Relaxed structures: V8Rh

In V8Rh, one V atom in 24 (next to 8 V) was replaced by Ti, Fe or Hf. All runs used one cell of 27 atoms, in which the atoms and the lattice relaxed.

V8Rh (I4/mmm), relaxed in r2SCAN+rVV10:
{"group": "I4/mmm", "cell": {"a": 8.891, "c": 2.984}, "sites": [["Rh", "2a", 0, 0, 0], ["V", "8h", 0.1692, 0.1692, 0.5], ["V", "8i", 0, 0.3338, 0]]}

V8Rh (I4/mmm), relaxed in HSE06:
{"group": "I4/mmm", "cell": {"a": 8.844, "c": 2.986}, "sites": [["Rh", "2a", 0, 0, 0], ["V", "8h", 0.1693, 0.1693, 0.5], ["V", "8i", 0, 0.334, 0]]}

V8Rh (I4/mmm), relaxed in HISS:
{"group": "I4/mmm", "cell": {"a": 8.811, "c": 2.974}, "sites": [["Rh", "2a", 0, 0, 0], ["V", "8h", 0.169, 0.169, 0.5], ["V", "8i", 0, 0.3341, 0]]}

Ti substituting for V (next to 8 V) in V8Rh (I4/mmm), 1 in 24, relaxed in r2SCAN:
{"group": "Imm2", "cell": {"a": 8.941, "b": 8.986, "c": 8.958}, "sites": [["Rh", "2a", 0, 0, 0.0005], ["Rh", "4d", 0, 0.3335, 0.0002], ["Ti", "2a", 0, 0, 0.6655], ["V", "2a", 0, 0, 0.335], ["V", "4c", 0.1658, 0.5, 0.4999], ["V", "4c", 0.1686, 0.5, 0.1699], ["V", "4c", 0.169, 0.5, 0.8308], ["V", "4d", 0, 0.3328, 0.6663], ["V", "4d", 0, 0.3343, 0.3336], ["V", "8e", 0.169, 0.1662, 0.1695], ["V", "8e", 0.1693, 0.1709, 0.4958], ["V", "8e", 0.1726, 0.1693, 0.8342]]}

Ti substituting for V (next to 8 V) in V8Rh (I4/mmm), 1 in 24, relaxed in PBEsol:
{"group": "Imm2", "cell": {"a": 8.873, "b": 8.925, "c": 8.888}, "sites": [["Rh", "2a", 0, 0, 0.0004], ["Rh", "4d", 0, 0.3335, 0.0002], ["Ti", "2a", 0, 0, 0.6661], ["V", "2a", 0, 0, 0.3336], ["V", "4c", 0.1664, 0.5, 0.5001], ["V", "4c", 0.1686, 0.5, 0.1701], ["V", "4c", 0.1692, 0.5, 0.8306], ["V", "4d", 0, 0.3335, 0.6669], ["V", "4d", 0, 0.334, 0.333], ["V", "8e", 0.1691, 0.1663, 0.1696], ["V", "8e", 0.1697, 0.1706, 0.4962], ["V", "8e", 0.1725, 0.1692, 0.8338]]}

Ti substituting for V (next to 8 V) in V8Rh (I4/mmm), 1 in 24, relaxed in r2SCAN+rVV10:
{"group": "Imm2", "cell": {"a": 8.918, "b": 8.963, "c": 8.934}, "sites": [["Rh", "2b", 0, 0.5, 0.0005], ["Rh", "4d", 0, 0.1665, 0.0002], ["Ti", "2b", 0, 0.5, 0.6655], ["V", "2b", 0, 0.5, 0.3349], ["V", "4c", 0.1658, 0, 0.4999], ["V", "4c", 0.1687, 0, 0.1698], ["V", "4c", 0.169, 0, 0.8309], ["V", "4d", 0, 0.1658, 0.3335], ["V", "4d", 0, 0.1673, 0.6663], ["V", "8e", 0.169, 0.3337, 0.1694], ["V", "8e", 0.1693, 0.3292, 0.4959], ["V", "8e", 0.1725, 0.3308, 0.8341]]}

Ti substituting for V (next to 8 V) in V8Rh (I4/mmm), 1 in 24, relaxed in HSE06:
{"group": "Imm2", "cell": {"a": 8.91, "b": 8.918, "c": 8.912}, "sites": [["Rh", "2b", 0, 0.5, 0.0015], ["Rh", "4d", 0, 0.1665, 0.0005], ["Ti", "2b", 0, 0.5, 0.6647], ["V", "2b", 0, 0.5, 0.3387], ["V", "4c", 0.1653, 0, 0.4995], ["V", "4c", 0.1685, 0, 0.1701], ["V", "4c", 0.1689, 0, 0.8304], ["V", "4d", 0, 0.1654, 0.3345], ["V", "4d", 0, 0.1691, 0.6656], ["V", "8e", 0.1697, 0.3341, 0.1694], ["V", "8e", 0.1706, 0.3283, 0.4939], ["V", "8e", 0.1742, 0.3302, 0.8352]]}

Ti substituting for V (next to 8 V) in V8Rh (I4/mmm), 1 in 24, relaxed in HISS:
{"group": "Imm2", "cell": {"a": 8.869, "b": 8.952, "c": 8.848}, "sites": [["Rh", "2b", 0, 0.5, 0.6685], ["Rh", "4c", 0.1663, 0, 0.1685], ["Ti", "2b", 0, 0.5, 0.3303], ["V", "2b", 0, 0.5, 0.0041], ["V", "4c", 0.1612, 0, 0.5052], ["V", "4c", 0.1638, 0, 0.8313], ["V", "4d", 0, 0.1656, 0.6699], ["V", "4d", 0, 0.1673, 0.3379], ["V", "4d", 0, 0.1675, 0.9951], ["V", "8e", 0.1652, 0.3315, 0.8353], ["V", "8e", 0.1703, 0.3266, 0.5024], ["V", "8e", 0.1748, 0.3264, 0.1576]]}

Fe substituting for V (next to 8 V) in V8Rh (I4/mmm), 1 in 24, relaxed in r2SCAN:
{"group": "Imm2", "cell": {"a": 8.898, "b": 8.933, "c": 8.87}, "sites": [["Fe", "2a", 0, 0, 0.6675], ["Rh", "2a", 0, 0, 0.9979], ["Rh", "4d", 0, 0.3326, 0.9994], ["V", "2a", 0, 0, 0.334], ["V", "4c", 0.1669, 0.5, 0.4997], ["V", "4c", 0.1687, 0.5, 0.1684], ["V", "4c", 0.1691, 0.5, 0.8312], ["V", "4d", 0, 0.3316, 0.6665], ["V", "4d", 0, 0.3331, 0.3337], ["V", "8e", 0.1636, 0.1639, 0.5025], ["V", "8e", 0.1677, 0.1647, 0.8289], ["V", "8e", 0.1697, 0.167, 0.1693]]}

Fe substituting for V (next to 8 V) in V8Rh (I4/mmm), 1 in 24, relaxed in PBEsol:
{"group": "Imm2", "cell": {"a": 8.833, "b": 8.865, "c": 8.818}, "sites": [["Fe", "2b", 0, 0.5, 0.6672], ["Rh", "2b", 0, 0.5, 0.9982], ["Rh", "4d", 0, 0.1671, 0.9995], ["V", "2b", 0, 0.5, 0.3342], ["V", "4c", 0.1673, 0, 0.4998], ["V", "4c", 0.1693, 0, 0.8309], ["V", "4c", 0.1695, 0, 0.1686], ["V", "4d", 0, 0.1668, 0.333], ["V", "4d", 0, 0.1688, 0.667], ["V", "8e", 0.1644, 0.3356, 0.5021], ["V", "8e", 0.168, 0.3349, 0.8291], ["V", "8e", 0.1698, 0.333, 0.1695]]}

Fe substituting for V (next to 8 V) in V8Rh (I4/mmm), 1 in 24, relaxed in r2SCAN+rVV10:
{"group": "Imm2", "cell": {"a": 8.876, "b": 8.91, "c": 8.848}, "sites": [["Fe", "2a", 0, 0, 0.6676], ["Rh", "2a", 0, 0, 0.998], ["Rh", "4d", 0, 0.3326, 0.9994], ["V", "2a", 0, 0, 0.334], ["V", "4c", 0.1669, 0.5, 0.4997], ["V", "4c", 0.1687, 0.5, 0.1684], ["V", "4c", 0.169, 0.5, 0.8312], ["V", "4d", 0, 0.3316, 0.6666], ["V", "4d", 0, 0.3331, 0.3336], ["V", "8e", 0.1637, 0.1639, 0.5025], ["V", "8e", 0.1677, 0.1647, 0.829], ["V", "8e", 0.1696, 0.167, 0.1693]]}

Fe substituting for V (next to 8 V) in V8Rh (I4/mmm), 1 in 24, relaxed in HSE06:
{"group": "Imm2", "cell": {"a": 8.859, "b": 8.883, "c": 8.813}, "sites": [["Fe", "2a", 0, 0, 0.6687], ["Rh", "2a", 0, 0, 0.9976], ["Rh", "4d", 0, 0.332, 0.999], ["V", "2a", 0, 0, 0.3338], ["V", "4c", 0.1671, 0.5, 0.4992], ["V", "4c", 0.1678, 0.5, 0.1682], ["V", "4c", 0.169, 0.5, 0.8313], ["V", "4d", 0, 0.3319, 0.6662], ["V", "4d", 0, 0.333, 0.3336], ["V", "8e", 0.1628, 0.163, 0.5033], ["V", "8e", 0.1676, 0.1641, 0.8282], ["V", "8e", 0.1697, 0.1671, 0.1697]]}

Fe substituting for V (next to 8 V) in V8Rh (I4/mmm), 1 in 24, relaxed in HISS:
{"group": "Imm2", "cell": {"a": 8.837, "b": 8.84, "c": 8.789}, "sites": [["Fe", "2a", 0, 0, 0.6699], ["Rh", "2a", 0, 0, 0.9976], ["Rh", "4d", 0, 0.3312, 0.9984], ["V", "2a", 0, 0, 0.3339], ["V", "4c", 0.1674, 0.5, 0.4987], ["V", "4c", 0.1675, 0.5, 0.1673], ["V", "4c", 0.1687, 0.5, 0.8318], ["V", "4d", 0, 0.3323, 0.6656], ["V", "4d", 0, 0.3325, 0.3331], ["V", "8e", 0.1627, 0.1619, 0.5043], ["V", "8e", 0.1674, 0.1637, 0.8281], ["V", "8e", 0.1695, 0.1673, 0.1699]]}

Hf substituting for V (next to 8 V) in V8Rh (I4/mmm), 1 in 24, relaxed in r2SCAN:
{"group": "Imm2", "cell": {"a": 8.978, "b": 9.028, "c": 8.998}, "sites": [["Hf", "2a", 0, 0, 0.665], ["Rh", "2a", 0, 0, 0.0028], ["Rh", "4d", 0, 0.3338, 0.0004], ["V", "2a", 0, 0, 0.3323], ["V", "4c", 0.1649, 0.5, 0.5012], ["V", "4c", 0.1655, 0.5, 0.171], ["V", "4c", 0.1688, 0.5, 0.8304], ["V", "4d", 0, 0.3352, 0.3332], ["V", "4d", 0, 0.3369, 0.6668], ["V", "8e", 0.1682, 0.1657, 0.1692], ["V", "8e", 0.1731, 0.1751, 0.4917], ["V", "8e", 0.176, 0.1722, 0.8376]]}

Hf substituting for V (next to 8 V) in V8Rh (I4/mmm), 1 in 24, relaxed in PBEsol:
{"group": "Imm2", "cell": {"a": 8.914, "b": 8.961, "c": 8.928}, "sites": [["Hf", "2a", 0, 0, 0.6651], ["Rh", "2a", 0, 0, 0.0023], ["Rh", "4d", 0, 0.3336, 0.0003], ["V", "2a", 0, 0, 0.331], ["V", "4c", 0.1655, 0.5, 0.1712], ["V", "4c", 0.1656, 0.5, 0.5013], ["V", "4c", 0.1689, 0.5, 0.8303], ["V", "4d", 0, 0.3348, 0.3328], ["V", "4d", 0, 0.3368, 0.6674], ["V", "8e", 0.1683, 0.1658, 0.1693], ["V", "8e", 0.1733, 0.1744, 0.4924], ["V", "8e", 0.1758, 0.1718, 0.8371]]}

Hf substituting for V (next to 8 V) in V8Rh (I4/mmm), 1 in 24, relaxed in r2SCAN+rVV10:
{"group": "Imm2", "cell": {"a": 8.954, "b": 9.003, "c": 8.973}, "sites": [["Hf", "2a", 0, 0, 0.6649], ["Rh", "2a", 0, 0, 0.0027], ["Rh", "4d", 0, 0.3338, 0.0003], ["V", "2a", 0, 0, 0.3322], ["V", "4c", 0.165, 0.5, 0.5012], ["V", "4c", 0.1656, 0.5, 0.1709], ["V", "4c", 0.1688, 0.5, 0.8305], ["V", "4d", 0, 0.3351, 0.3332], ["V", "4d", 0, 0.3368, 0.6669], ["V", "8e", 0.1683, 0.1658, 0.1692], ["V", "8e", 0.173, 0.1749, 0.4919], ["V", "8e", 0.1758, 0.172, 0.8375]]}

Hf substituting for V (next to 8 V) in V8Rh (I4/mmm), 1 in 24, relaxed in HSE06:
{"group": "Imm2", "cell": {"a": 8.92, "b": 8.99, "c": 8.969}, "sites": [["Hf", "2a", 0, 0, 0.6662], ["Rh", "2a", 0, 0, 0.0046], ["Rh", "4d", 0, 0.3342, 0.0009], ["V", "2a", 0, 0, 0.3331], ["V", "4c", 0.1622, 0.5, 0.5021], ["V", "4c", 0.1644, 0.5, 0.1722], ["V", "4c", 0.1684, 0.5, 0.8289], ["V", "4d", 0, 0.3354, 0.3328], ["V", "4d", 0, 0.3379, 0.6671], ["V", "8e", 0.1682, 0.1649, 0.169], ["V", "8e", 0.174, 0.1763, 0.4883], ["V", "8e", 0.1783, 0.1734, 0.8396]]}

Hf substituting for V (next to 8 V) in V8Rh (I4/mmm), 1 in 24, relaxed in HISS:
{"group": "Imm2", "cell": {"a": 8.913, "b": 9.003, "c": 8.9}, "sites": [["Hf", "2b", 0, 0.5, 0.3291], ["Rh", "2b", 0, 0.5, 0.6708], ["Rh", "4c", 0.166, 0, 0.1691], ["V", "2b", 0, 0.5, 0.9982], ["V", "4c", 0.1603, 0, 0.8331], ["V", "4c", 0.1616, 0, 0.5055], ["V", "4d", 0, 0.1632, 0.34], ["V", "4d", 0, 0.1647, 0.6749], ["V", "4d", 0, 0.1671, 0.9945], ["V", "8e", 0.1642, 0.3331, 0.8345], ["V", "8e", 0.1732, 0.3234, 0.5052], ["V", "8e", 0.1778, 0.3227, 0.1523]]}
